Computed properties of Re3Ga (Pm-3n)

Re3Ga was modelled from Mo3Ga (Pm-3n) by replacing Mo by Re.

Our DFT code relaxed the cell in r2SCAN, with our DFT code's soft PAW datasets, plane waves to 500 eV, Gaussian smearing of 0.1 eV. A copy was also relaxed with PBEsol (our DFT code), the machine-learned potential PET-OMAD-S and PBE (GPAW).

Computing times, on virtual CPUs of a shared Intel Xeon (Granite Rapids) server
Method | k-points | One run
r2SCAN (our DFT code) | 8×8×8 | 63 s on 1 CPU
r2SCAN (VASP) | 8×8×8 | not given
PBEsol (our DFT code) | 8×8×8 | 36 s on 1 CPU
PBE (GPAW) | 8×8×8 | not given
r2SCAN+SOC (our DFT code) | 8×8×8 | 3.2 min on 2 CPUs
PET-OMAD-S | n/a | under 1 s on 1 CPU
One run is the wall time to compute the 8-atom cell from scratch, at fixed geometry with those k-points, plus any analysis of its bands, orbitals and charges, which differs between methods.

A machine-learned potential finds that this structure, once disturbed, distorts and gains at least 95 meV per atom. The density of states is a broadened average over interpolated bands, and can be 20% or more from the value at the Fermi level itself.

Formation energy (eV/atom): r2SCAN gives 0.234, PBEsol gives 0.262, PET-OMAD-S gives 0.220, PBE gives 0.281
Volume per atom (Å³): r2SCAN gives 14.59, PBEsol gives 14.46, PET-OMAD-S gives 14.37, PBE gives 14.92
Bulk modulus (GPa): PBEsol gives 310, PET-OMAD-S gives 293
Density of states at E_F (states/eV per atom): r2SCAN gives 0.71, PBEsol gives 0.76, PBE gives 0.79
Shear modulus (GPa): PBEsol gives 101, PET-OMAD-S gives 78
Debye temperature from elasticity (K): PBEsol gives 325, PET-OMAD-S gives 287
Highest phonon at Γ (cm⁻¹): PBEsol gives 243, PET-OMAD-S gives 236

It has no band gap in r2SCAN, and the states at the Fermi level are mainly Re d.

At 0 K, PBEsol finds no imaginary vibration at the zone centre. In r2SCAN it is unstable against its elements.

Cubic, Pm-3n (No. 223), with a = 4.887 Å
Ga 2a (0, 0, 0)
Re 6c (0, 1/2, 1/4)